TiNbRu4 (F-43m)

TiNbRu4 was derived from TiNbCo4 (F-43m; itself made from NbCo2 by substitution) by replacing Co by Ru.

The geometry is from PBEsol (Quantum ESPRESSO, 45 Ry cutoff) under symmetry constraints. Values from the machine-learned potential MACE-MPA-0 follow a separate relaxation.

Computing times, on virtual CPUs of a shared server
Method | k-points | One run
PBEsol (Quantum ESPRESSO) | 10×10×10 | 2.2 min on 6 CPUs
MACE-MPA-0 | n/a | under 1 s on 1 CPU
One run is the wall time to compute the 6-atom cell from scratch, at fixed geometry with those k-points, plus any analysis of its bands, orbitals and charges, which differs between methods.

A machine-learned potential finds that this structure, once disturbed, distorts and gains at least 35 meV per atom. The density of states is a broadened average over interpolated bands, and can be 20% or more from the value at the Fermi level itself.

data_TiNbRu4
_symmetry_space_group_name_H-M 'F-43m'
_symmetry_Int_Tables_number 216
_cell_length_a 7.112
_cell_length_b 7.112
_cell_length_c 7.112
_cell_angle_alpha 90
_cell_angle_beta 90
_cell_angle_gamma 90
loop_
_atom_site_label
_atom_site_fract_x
_atom_site_fract_y
_atom_site_fract_z
Ti1 0 0 0
Ru1 0.1255 0.1255 0.6255
Nb1 0.25 0.25 0.25

Property | Method and value
Formation energy (eV/atom) | PBEsol gives −0.079, MACE-MPA-0 gives −0.085
Volume per atom (Å³) | PBEsol gives 14.99, MACE-MPA-0 gives 15.48
Bulk modulus (GPa) | MACE-MPA-0 gives 230
Density of states at E_F (states/eV per atom) | PBEsol gives 1.18

It has no band gap in PBEsol, and the states at the Fermi level are mainly Ru d.

At 0 K, MACE-MPA-0 finds it unstable, with imaginary vibration at the zone centre (down to 70i cm⁻¹).